Relaxed structures: Ge2SSe3

In Ge2SSe3, one Se atom in 18 (site 1 of 3) was replaced by Te or I. All runs used one cell of 36 atoms, in which the atoms and the lattice relaxed.

Te substituting for Se (site 1 of 3) in Ge2SSe3 (Cm), 1 in 18, relaxed in r2SCAN+D3(BJ):
36
Lattice="5.5366 9.1098 -0.353 -5.5366 9.1098 0.353 4.8914 0 9.9929" pbc="T T T"
Ge 0.009 1.502 0.035
Ge -0.011 4.568 0.028
Ge -0.011 13.651 0.028
Ge 0.009 16.718 0.035
Se 3.841 6.084 0.293
Se 3.841 12.136 0.293
Se -1.747 9.11 0.546
S 5.939 9.11 1.293
S 0.35 6.125 1.599
S 0.35 12.095 1.599
Te 2.088 9.11 2.966
Se 2.091 3.042 3.235
Se 2.091 15.177 3.235
Se 4.205 6.03 4.534
Se 4.205 12.19 4.534
Se -1.361 9.11 4.848
Ge 2.449 1.53 5.013
Ge 2.463 4.513 5.049
Ge 2.454 7.571 4.987
Ge 2.454 10.649 4.987
Ge 2.463 13.707 5.049
Ge 2.449 16.69 5.013
Se 6.272 9.11 5.214
Se 0.754 6.045 5.639
Se 0.754 12.175 5.639
S 2.79 9.11 6.588
S 2.804 2.998 6.664
S 2.804 15.222 6.664
Se 4.477 6.019 8.201
Se 4.477 12.2 8.201
Se -1.021 9.11 8.599
Se 6.544 9.11 9.31
Se 1.079 6.063 9.856
Ge 4.847 7.58 9.929
Ge 4.847 10.64 9.929
Se 1.079 12.157 9.856

Te substituting for Se (site 1 of 3) in Ge2SSe3 (Cm), 1 in 18, relaxed in rVV10:
36
Lattice="5.5283 9.2657 -0.2737 -5.5283 9.2657 0.2737 5.0216 0 9.9046" pbc="T T T"
Ge 0.011 1.528 0.028
Ge -0.001 4.648 0.042
Ge -0.001 13.884 0.042
Ge 0.011 17.003 0.028
Se 3.788 6.187 0.393
Se 3.788 12.345 0.393
Se -1.79 9.266 0.554
S 5.948 9.266 1.402
S 0.366 6.244 1.643
S 0.366 12.287 1.643
Te 2.137 9.266 2.881
Se 2.152 3.11 3.144
Se 2.152 15.422 3.144
Se 4.309 6.139 4.488
Se 4.309 12.393 4.488
Se -1.248 9.266 4.703
Ge 2.507 1.56 4.962
Ge 2.521 4.598 5.015
Ge 2.507 7.702 4.957
Ge 2.507 10.829 4.957
Ge 2.521 13.933 5.015
Ge 2.507 16.971 4.962
Se 6.271 9.266 5.248
Se 0.764 6.145 5.621
Se 0.764 12.387 5.621
S 2.857 9.266 6.591
S 2.874 3.049 6.658
S 2.874 15.483 6.658
Se 4.613 6.107 8.062
Se 4.613 12.425 8.062
Se -0.888 9.266 8.371
Se 6.727 9.266 9.202
Se 1.272 6.171 9.676
Se 1.272 12.361 9.676
Ge 4.977 7.706 9.831
Ge 4.977 10.826 9.831

I substituting for Se (site 1 of 3) in Ge2SSe3 (Cm), 1 in 18, relaxed in r2SCAN+D3(BJ):
36
Lattice="5.5151 9.1215 -0.3316 -5.5151 9.1215 0.3316 4.9104 0 10.0252" pbc="T T T"
Ge -0.015 1.51 0.015
Ge -0.03 4.572 0.01
Ge -0.03 13.671 0.01
Ge -0.015 16.733 0.015
Se 3.787 6.089 0.288
Se 3.787 12.155 0.288
Se -1.736 9.122 0.564
S 5.876 9.122 1.295
S 0.338 6.095 1.61
S 0.338 12.149 1.61
I 2.139 9.122 2.935
Se 2.12 3.041 3.213
Se 2.12 15.202 3.213
Se 4.259 6.023 4.6
Se 4.259 12.22 4.6
Se -1.31 9.122 4.834
Ge 2.469 1.528 4.992
Ge 2.474 4.52 5.024
Ge 2.474 13.723 5.024
Ge 2.469 16.715 4.992
Ge 2.504 7.545 5.157
Se 6.268 9.122 5.211
Ge 2.504 10.698 5.157
Se 0.732 6.013 5.627
Se 0.732 12.23 5.627
S 2.805 3.002 6.638
S 2.805 15.241 6.638
S 2.827 9.122 6.732
Se 4.496 6.049 8.223
Se 4.496 12.194 8.223
Se -0.996 9.122 8.588
Se 6.568 9.122 9.411
Se 1.105 6.076 9.846
Se 1.105 12.167 9.846
Ge 4.863 7.572 9.99
Ge 4.863 10.671 9.99

I substituting for Se (site 1 of 3) in Ge2SSe3 (Cm), 1 in 18, relaxed in rVV10:
36
Lattice="5.5254 9.2661 -0.2342 -5.5254 9.2661 0.2342 5.0904 0 9.9204" pbc="T T T"
Ge -0.011 1.528 0.006
Ge -0.019 4.641 0.007
Ge -0.019 13.891 0.007
Ge -0.011 17.005 0.006
Se 3.756 6.188 0.395
Se 3.756 12.344 0.395
Se -1.782 9.266 0.572
S 5.912 9.266 1.43
S 0.363 6.198 1.64
S 0.363 12.334 1.64
I 2.204 9.266 2.876
Se 2.184 3.091 3.109
Se 2.184 15.441 3.109
Se 4.39 6.121 4.525
Se 4.39 12.411 4.525
Se -1.186 9.266 4.687
Ge 2.547 1.556 4.945
Ge 2.547 16.976 4.945
Ge 2.549 4.597 4.966
Ge 2.549 13.935 4.966
Ge 2.585 7.658 5.145
Ge 2.585 10.874 5.145
Se 6.305 9.266 5.288
Se 0.752 6.104 5.598
Se 0.752 12.428 5.598
S 2.908 3.062 6.622
S 2.908 15.47 6.622
S 2.928 9.266 6.76
Se 4.685 6.139 8.063
Se 4.685 12.393 8.063
Se -0.837 9.266 8.323
Se 6.818 9.266 9.29
Se 1.332 6.182 9.626
Se 1.332 12.35 9.626
Ge 5.051 7.694 9.874
Ge 5.051 10.838 9.874
